Relaxed structures: CuIn

In CuIn, every In atom was replaced by Al, Ag, Sn or Au. Each began in the structure of CuIn, and the atoms and the lattice relaxed within its symmetry.

CuIn (P6/mmm), relaxed in optB86b-vdW (VASP):
{"group": "P6/mmm", "cell": {"a": 5.35, "c": 4.507}, "sites": [["Cu", "3f", 0, 0.5, 0], ["In", "1a", 0, 0, 0], ["In", "2d", "1/3", "2/3", 0.5]]}

CuIn (P6/mmm), relaxed in SOGGA (VASP):
{"group": "P6/mmm", "cell": {"a": 5.262, "c": 4.462}, "sites": [["Cu", "3f", 0, 0.5, 0], ["In", "1a", 0, 0, 0], ["In", "2d", "1/3", "2/3", 0.5]]}

CuIn (P6/mmm), relaxed in r2SCAN+D3(BJ)-ATM (our DFT code):
{"group": "P6/mmm", "cell": {"a": 5.289, "c": 4.486}, "sites": [["Cu", "3f", 0, 0.5, 0], ["In", "1a", 0, 0, 0], ["In", "2d", "1/3", "2/3", 0.5]]}

CuAl (P6/mmm), relaxed in r2SCAN (our DFT code):
{"group": "P6/mmm", "cell": {"a": 4.978, "c": 4.159}, "sites": [["Al", "1a", 0, 0, 0], ["Al", "2d", "1/3", "2/3", 0.5], ["Cu", "3f", 0, 0.5, 0]]}

CuAl (P6/mmm), relaxed in PBEsol (our DFT code):
{"group": "P6/mmm", "cell": {"a": 4.969, "c": 4.15}, "sites": [["Al", "1a", 0, 0, 0], ["Al", "2d", "1/3", "2/3", 0.5], ["Cu", "3f", 0, 0.5, 0]]}

CuAl (P6/mmm), relaxed in optB86b-vdW (VASP):
{"group": "P6/mmm", "cell": {"a": 5.008, "c": 4.175}, "sites": [["Al", "1a", 0, 0, 0], ["Al", "2d", "1/3", "2/3", 0.5], ["Cu", "3f", 0, 0.5, 0]]}

CuAl (P6/mmm), relaxed in SOGGA (VASP):
{"group": "P6/mmm", "cell": {"a": 4.96, "c": 4.145}, "sites": [["Al", "1a", 0, 0, 0], ["Al", "2d", "1/3", "2/3", 0.5], ["Cu", "3f", 0, 0.5, 0]]}

CuAl (P6/mmm), relaxed in r2SCAN+D3(BJ)-ATM (our DFT code):
{"group": "P6/mmm", "cell": {"a": 4.959, "c": 4.141}, "sites": [["Al", "1a", 0, 0, 0], ["Al", "2d", "1/3", "2/3", 0.5], ["Cu", "3f", 0, 0.5, 0]]}

CuAl (P6/mmm), relaxed in HSE06 (our DFT code):
{"group": "P6/mmm", "cell": {"a": 5.021, "c": 4.176}, "sites": [["Al", "1a", 0, 0, 0], ["Al", "2d", "1/3", "2/3", 0.5], ["Cu", "3f", 0, 0.5, 0]]}

CuAg (P6/mmm), unstable to distortion according to a learned potential, relaxed in PBEsol (our DFT code):
{"group": "P6/mmm", "cell": {"a": 5.067, "c": 4.347}, "sites": [["Ag", "1a", 0, 0, 0], ["Ag", "2d", "1/3", "2/3", 0.5], ["Cu", "3f", 0, 0.5, 0]]}

CuAg (P6/mmm), unstable to distortion according to a learned potential, relaxed in optB86b-vdW (VASP):
{"group": "P6/mmm", "cell": {"a": 5.118, "c": 4.39}, "sites": [["Ag", "1a", 0, 0, 0], ["Ag", "2d", "1/3", "2/3", 0.5], ["Cu", "3f", 0, 0.5, 0]]}

CuAg (P6/mmm), unstable to distortion according to a learned potential, relaxed in SOGGA (VASP):
{"group": "P6/mmm", "cell": {"a": 5.05, "c": 4.327}, "sites": [["Ag", "1a", 0, 0, 0], ["Ag", "2d", "1/3", "2/3", 0.5], ["Cu", "3f", 0, 0.5, 0]]}

CuAg (P6/mmm), unstable to distortion according to a learned potential, relaxed in r2SCAN+D3(BJ)-ATM (our DFT code):
{"group": "P6/mmm", "cell": {"a": 5.086, "c": 4.368}, "sites": [["Ag", "1a", 0, 0, 0], ["Ag", "2d", "1/3", "2/3", 0.5], ["Cu", "3f", 0, 0.5, 0]]}

CuAg (P6/mmm), unstable to distortion according to a learned potential, relaxed in HSE06 (our DFT code):
{"group": "P6/mmm", "cell": {"a": 5.176, "c": 4.451}, "sites": [["Ag", "1a", 0, 0, 0], ["Ag", "2d", "1/3", "2/3", 0.5], ["Cu", "3f", 0, 0.5, 0]]}

CuSn (P6/mmm), relaxed in optB86b-vdW (VASP):
{"group": "P6/mmm", "cell": {"a": 5.398, "c": 4.605}, "sites": [["Cu", "3f", 0, 0.5, 0], ["Sn", "1a", 0, 0, 0], ["Sn", "2d", "1/3", "2/3", 0.5]]}

CuSn (P6/mmm), relaxed in SOGGA (VASP):
{"group": "P6/mmm", "cell": {"a": 5.323, "c": 4.519}, "sites": [["Cu", "3f", 0, 0.5, 0], ["Sn", "1a", 0, 0, 0], ["Sn", "2d", "1/3", "2/3", 0.5]]}

CuSn (P6/mmm), relaxed in r2SCAN+D3(BJ)-ATM (our DFT code):
{"group": "P6/mmm", "cell": {"a": 5.349, "c": 4.561}, "sites": [["Cu", "3f", 0, 0.5, 0], ["Sn", "1a", 0, 0, 0], ["Sn", "2d", "1/3", "2/3", 0.5]]}

CuSn (P6/mmm), relaxed in HSE06 (our DFT code):
{"group": "P6/mmm", "cell": {"a": 5.406, "c": 4.621}, "sites": [["Cu", "3f", 0, 0.5, 0], ["Sn", "1a", 0, 0, 0], ["Sn", "2d", "1/3", "2/3", 0.5]]}

CuAu (P6/mmm), unstable to distortion according to a learned potential, relaxed in r2SCAN (our DFT code):
{"group": "P6/mmm", "cell": {"a": 5.119, "c": 4.34}, "sites": [["Au", "1a", 0, 0, 0], ["Au", "2d", "1/3", "2/3", 0.5], ["Cu", "3f", 0, 0.5, 0]]}

CuAu (P6/mmm), unstable to distortion according to a learned potential, relaxed in PBEsol (our DFT code):
{"group": "P6/mmm", "cell": {"a": 5.082, "c": 4.308}, "sites": [["Au", "1a", 0, 0, 0], ["Au", "2d", "1/3", "2/3", 0.5], ["Cu", "3f", 0, 0.5, 0]]}

CuAu (P6/mmm), unstable to distortion according to a learned potential, relaxed in optB86b-vdW (VASP):
{"group": "P6/mmm", "cell": {"a": 5.133, "c": 4.349}, "sites": [["Au", "1a", 0, 0, 0], ["Au", "2d", "1/3", "2/3", 0.5], ["Cu", "3f", 0, 0.5, 0]]}

CuAu (P6/mmm), unstable to distortion according to a learned potential, relaxed in SOGGA (VASP):
{"group": "P6/mmm", "cell": {"a": 5.061, "c": 4.289}, "sites": [["Au", "1a", 0, 0, 0], ["Au", "2d", "1/3", "2/3", 0.5], ["Cu", "3f", 0, 0.5, 0]]}

CuAu (P6/mmm), unstable to distortion according to a learned potential, relaxed in r2SCAN+D3(BJ)-ATM (our DFT code):
{"group": "P6/mmm", "cell": {"a": 5.107, "c": 4.321}, "sites": [["Au", "1a", 0, 0, 0], ["Au", "2d", "1/3", "2/3", 0.5], ["Cu", "3f", 0, 0.5, 0]]}

CuAu (P6/mmm), unstable to distortion according to a learned potential, relaxed in HSE06 (our DFT code):
{"group": "P6/mmm", "cell": {"a": 5.158, "c": 4.385}, "sites": [["Au", "1a", 0, 0, 0], ["Au", "2d", "1/3", "2/3", 0.5], ["Cu", "3f", 0, 0.5, 0]]}

CuAg (P6/mmm), held on the lattice of CuIn, relaxed in r2SCAN (our DFT code):
{"group": "P6/mmm", "cell": {"a": 5.311, "c": 4.507}, "sites": [["Ag", "1a", 0, 0, 0], ["Ag", "2d", "1/3", "2/3", 0.5], ["Cu", "3f", 0, 0.5, 0]]}

CuAg (P6/mmm), held on the lattice of CuIn, relaxed in PBEsol (our DFT code):
{"group": "P6/mmm", "cell": {"a": 5.281, "c": 4.478}, "sites": [["Ag", "1a", 0, 0, 0], ["Ag", "2d", "1/3", "2/3", 0.5], ["Cu", "3f", 0, 0.5, 0]]}

CuAg (P6/mmm), held on the lattice of CuIn, relaxed in optB86b-vdW (VASP):
{"group": "P6/mmm", "cell": {"a": 5.349, "c": 4.508}, "sites": [["Ag", "1a", 0, 0, 0], ["Ag", "2d", "1/3", "2/3", 0.5], ["Cu", "3f", 0, 0.5, 0]]}

CuAg (P6/mmm), held on the lattice of CuIn, relaxed in SOGGA (VASP):
{"group": "P6/mmm", "cell": {"a": 5.262, "c": 4.462}, "sites": [["Ag", "1a", 0, 0, 0], ["Ag", "2d", "1/3", "2/3", 0.5], ["Cu", "3f", 0, 0.5, 0]]}

CuAg (P6/mmm), held on the lattice of CuIn, relaxed in r2SCAN+D3(BJ)-ATM (our DFT code):
{"group": "P6/mmm", "cell": {"a": 5.289, "c": 4.486}, "sites": [["Ag", "1a", 0, 0, 0], ["Ag", "2d", "1/3", "2/3", 0.5], ["Cu", "3f", 0, 0.5, 0]]}

CuAg (P6/mmm), held on the lattice of CuIn, relaxed in HSE06 (our DFT code):
{"group": "P6/mmm", "cell": {"a": 5.354, "c": 4.546}, "sites": [["Ag", "1a", 0, 0, 0], ["Ag", "2d", "1/3", "2/3", 0.5], ["Cu", "3f", 0, 0.5, 0]]}
